Relaxed structures: Mg2C3

Biaxial strain was applied to Mg2C3 in the (001) plane. Positive strain is tensile. The atoms and the rest of the lattice relaxed, so that the only stress is the imposed one.

Mg2C3 (Pnnm), relaxed in vdW-DF (SIESTA):
{"group": "Pnnm", "cell": {"a": 5.373, "b": 6.528, "c": 3.775}, "sites": [["C", "2a", 0, 0, 0], ["C", "4g", 0.2078, 0.881, 0], ["Mg", "4g", 0.1086, 0.7085, 0.5]]}

Mg2C3 (Pnnm), -1.2% biaxial strain in the (001) plane, relaxed in r2SCAN (our DFT code):
{"group": "Pnnm", "cell": {"a": 5.2, "b": 6.326, "c": 3.756}, "sites": [["C", "2a", 0, 0, 0], ["C", "4g", 0.2077, 0.8798, 0], ["Mg", "4g", 0.1116, 0.7102, 0.5]]}

Mg2C3 (Pnnm), -1.2% biaxial strain in the (001) plane, relaxed in PBEsol (VASP):
{"group": "Pnnm", "cell": {"a": 5.204, "b": 6.315, "c": 3.748}, "sites": [["C", "2a", 0, 0, 0], ["C", "4g", 0.2088, 0.8793, 0], ["Mg", "4g", 0.112, 0.7101, 0.5]]}

Mg2C3 (Pnnm), -1.2% biaxial strain in the (001) plane, relaxed in LDA (our DFT code):
{"group": "Pnnm", "cell": {"a": 5.157, "b": 6.25, "c": 3.705}, "sites": [["C", "2a", 0, 0, 0], ["C", "4g", 0.2092, 0.8791, 0], ["Mg", "4g", 0.1122, 0.7098, 0.5]]}

Mg2C3 (Pnnm), -1.2% biaxial strain in the (001) plane, relaxed in BEEF-vdW (VASP):
{"group": "Pnnm", "cell": {"a": 5.235, "b": 6.37, "c": 3.774}, "sites": [["C", "2a", 0, 0, 0], ["C", "4g", 0.207, 0.8795, 0], ["Mg", "4g", 0.1105, 0.7098, 0.5]]}

Mg2C3 (Pnnm), -1.2% biaxial strain in the (001) plane, relaxed in r2SCAN+rVV10 (VASP):
{"group": "Pnnm", "cell": {"a": 5.193, "b": 6.3, "c": 3.739}, "sites": [["C", "2a", 0, 0, 0], ["C", "4g", 0.2087, 0.8797, 0], ["Mg", "4g", 0.112, 0.7102, 0.5]]}

Mg2C3 (Pnnm), -1.2% biaxial strain in the (001) plane, relaxed in HSE06 (VASP):
{"group": "Pnnm", "cell": {"a": 5.202, "b": 6.319, "c": 3.755}, "sites": [["C", "2a", 0, 0, 0], ["C", "4g", 0.207, 0.8799, 0], ["Mg", "4g", 0.1104, 0.7101, 0.5]]}

Mg2C3 (Pnnm), -1.2% biaxial strain in the (001) plane, relaxed in vdW-DF (SIESTA):
{"group": "Pnnm", "cell": {"a": 5.309, "b": 6.449, "c": 3.812}, "sites": [["C", "2a", 0, 0, 0], ["C", "4g", 0.2087, 0.8784, 0], ["Mg", "4g", 0.1111, 0.71, 0.5]]}

Mg2C3 (Pnnm), -2.4% biaxial strain in the (001) plane, relaxed in r2SCAN (our DFT code):
{"group": "Pnnm", "cell": {"a": 5.137, "b": 6.249, "c": 3.8}, "sites": [["C", "2a", 0, 0, 0], ["C", "4g", 0.2083, 0.8766, 0], ["Mg", "4g", 0.1151, 0.7117, 0.5]]}

Mg2C3 (Pnnm), -2.4% biaxial strain in the (001) plane, relaxed in PBEsol (VASP):
{"group": "Pnnm", "cell": {"a": 5.141, "b": 6.238, "c": 3.794}, "sites": [["C", "2a", 0, 0, 0], ["C", "4g", 0.2092, 0.8759, 0], ["Mg", "4g", 0.1157, 0.7118, 0.5]]}

Mg2C3 (Pnnm), -2.4% biaxial strain in the (001) plane, relaxed in LDA (our DFT code):
{"group": "Pnnm", "cell": {"a": 5.094, "b": 6.174, "c": 3.751}, "sites": [["C", "2a", 0, 0, 0], ["C", "4g", 0.2097, 0.8758, 0], ["Mg", "4g", 0.1158, 0.7115, 0.5]]}

Mg2C3 (Pnnm), -2.4% biaxial strain in the (001) plane, relaxed in BEEF-vdW (VASP):
{"group": "Pnnm", "cell": {"a": 5.172, "b": 6.293, "c": 3.817}, "sites": [["C", "2a", 0, 0, 0], ["C", "4g", 0.2076, 0.8764, 0], ["Mg", "4g", 0.114, 0.7114, 0.5]]}

Mg2C3 (Pnnm), -2.4% biaxial strain in the (001) plane, relaxed in r2SCAN+rVV10 (VASP):
{"group": "Pnnm", "cell": {"a": 5.13, "b": 6.223, "c": 3.784}, "sites": [["C", "2a", 0, 0, 0], ["C", "4g", 0.2092, 0.8765, 0], ["Mg", "4g", 0.1155, 0.7119, 0.5]]}

Mg2C3 (Pnnm), -2.4% biaxial strain in the (001) plane, relaxed in HSE06 (VASP):
{"group": "Pnnm", "cell": {"a": 5.139, "b": 6.242, "c": 3.799}, "sites": [["C", "2a", 0, 0, 0], ["C", "4g", 0.2075, 0.8767, 0], ["Mg", "4g", 0.1139, 0.7116, 0.5]]}

Mg2C3 (Pnnm), -2.4% biaxial strain in the (001) plane, relaxed in vdW-DF (SIESTA):
{"group": "Pnnm", "cell": {"a": 5.244, "b": 6.371, "c": 3.853}, "sites": [["C", "2a", 0, 0, 0], ["C", "4g", 0.2094, 0.8754, 0], ["Mg", "4g", 0.114, 0.7114, 0.5]]}

Mg2C3 (Pnnm), -3.6% biaxial strain in the (001) plane, relaxed in r2SCAN (our DFT code):
{"group": "Pnnm", "cell": {"a": 5.074, "b": 6.172, "c": 3.849}, "sites": [["C", "2a", 0, 0, 0], ["C", "4g", 0.2085, 0.8731, 0], ["Mg", "4g", 0.1189, 0.7137, 0.5]]}

Mg2C3 (Pnnm), -3.6% biaxial strain in the (001) plane, relaxed in PBEsol (VASP):
{"group": "Pnnm", "cell": {"a": 5.077, "b": 6.162, "c": 3.846}, "sites": [["C", "2a", 0, 0, 0], ["C", "4g", 0.2094, 0.8722, 0], ["Mg", "4g", 0.1195, 0.7138, 0.5]]}

Mg2C3 (Pnnm), -3.6% biaxial strain in the (001) plane, relaxed in LDA (our DFT code):
{"group": "Pnnm", "cell": {"a": 5.032, "b": 6.098, "c": 3.802}, "sites": [["C", "2a", 0, 0, 0], ["C", "4g", 0.21, 0.8722, 0], ["Mg", "4g", 0.1196, 0.7136, 0.5]]}

Mg2C3 (Pnnm), -3.6% biaxial strain in the (001) plane, relaxed in BEEF-vdW (VASP):
{"group": "Pnnm", "cell": {"a": 5.108, "b": 6.215, "c": 3.864}, "sites": [["C", "2a", 0, 0, 0], ["C", "4g", 0.208, 0.8729, 0], ["Mg", "4g", 0.1178, 0.7131, 0.5]]}

Mg2C3 (Pnnm), -3.6% biaxial strain in the (001) plane, relaxed in r2SCAN+rVV10 (VASP):
{"group": "Pnnm", "cell": {"a": 5.067, "b": 6.147, "c": 3.835}, "sites": [["C", "2a", 0, 0, 0], ["C", "4g", 0.2095, 0.8728, 0], ["Mg", "4g", 0.1194, 0.7138, 0.5]]}

Mg2C3 (Pnnm), -3.6% biaxial strain in the (001) plane, relaxed in HSE06 (VASP):
{"group": "Pnnm", "cell": {"a": 5.076, "b": 6.166, "c": 3.848}, "sites": [["C", "2a", 0, 0, 0], ["C", "4g", 0.2077, 0.8731, 0], ["Mg", "4g", 0.1176, 0.7135, 0.5]]}

Mg2C3 (Pnnm), -3.6% biaxial strain in the (001) plane, relaxed in vdW-DF (SIESTA):
{"group": "Pnnm", "cell": {"a": 5.18, "b": 6.293, "c": 3.901}, "sites": [["C", "2a", 0, 0, 0], ["C", "4g", 0.2097, 0.8719, 0], ["Mg", "4g", 0.1179, 0.713, 0.5]]}

Mg2C3 (Pnnm), -3.6% biaxial strain in the (001) plane, other dimensions held, relaxed in r2SCAN (our DFT code):
{"group": "Pnnm", "cell": {"a": 5.074, "b": 6.172, "c": 3.717}, "sites": [["C", "2a", 0, 0, 0], ["C", "4g", 0.2109, 0.8767, 0], ["Mg", "4g", 0.1168, 0.7117, 0.5]]}

Mg2C3 (Pnnm), -3.6% biaxial strain in the (001) plane, other dimensions held, relaxed in PBEsol (VASP):
{"group": "Pnnm", "cell": {"a": 5.077, "b": 6.162, "c": 3.707}, "sites": [["C", "2a", 0, 0, 0], ["C", "4g", 0.212, 0.8762, 0], ["Mg", "4g", 0.1172, 0.7117, 0.5]]}

Mg2C3 (Pnnm), -3.6% biaxial strain in the (001) plane, other dimensions held, relaxed in LDA (our DFT code):
{"group": "Pnnm", "cell": {"a": 5.032, "b": 6.098, "c": 3.664}, "sites": [["C", "2a", 0, 0, 0], ["C", "4g", 0.2125, 0.8761, 0], ["Mg", "4g", 0.1174, 0.7115, 0.5]]}

Mg2C3 (Pnnm), -3.6% biaxial strain in the (001) plane, other dimensions held, relaxed in BEEF-vdW (VASP):
{"group": "Pnnm", "cell": {"a": 5.108, "b": 6.215, "c": 3.737}, "sites": [["C", "2a", 0, 0, 0], ["C", "4g", 0.2103, 0.8764, 0], ["Mg", "4g", 0.116, 0.7114, 0.5]]}

Mg2C3 (Pnnm), -3.6% biaxial strain in the (001) plane, other dimensions held, relaxed in r2SCAN+rVV10 (VASP):
{"group": "Pnnm", "cell": {"a": 5.067, "b": 6.147, "c": 3.7}, "sites": [["C", "2a", 0, 0, 0], ["C", "4g", 0.2119, 0.8767, 0], ["Mg", "4g", 0.1171, 0.7118, 0.5]]}

Mg2C3 (Pnnm), -3.6% biaxial strain in the (001) plane, other dimensions held, relaxed in HSE06 (VASP):
{"group": "Pnnm", "cell": {"a": 5.076, "b": 6.166, "c": 3.716}, "sites": [["C", "2a", 0, 0, 0], ["C", "4g", 0.2101, 0.8767, 0], ["Mg", "4g", 0.1156, 0.7116, 0.5]]}

Mg2C3 (Pnnm), -3.6% biaxial strain in the (001) plane, other dimensions held, relaxed in vdW-DF (SIESTA):
{"group": "Pnnm", "cell": {"a": 5.18, "b": 6.293, "c": 3.775}, "sites": [["C", "2a", 0, 0, 0], ["C", "4g", 0.212, 0.8755, 0], ["Mg", "4g", 0.1158, 0.7115, 0.5]]}
